Relaxed structures: WMoTe4

In WMoTe4, every Te atom was replaced by S or Se. Each began in the structure of WMoTe4, and the atoms and the lattice relaxed within its symmetry.

WMoS4 (P-6m2), relaxed in r2SCAN+rVV10 (VASP):
{"group": "P-6m2", "cell": {"a": 3.174, "c": 12.45}, "sites": [["Mo", "1b", 0, 0, 0.5], ["S", "2g", 0, 0, 0.1256], ["S", "2i", "2/3", "1/3", 0.375], ["W", "1e", "2/3", "1/3", 0]]}
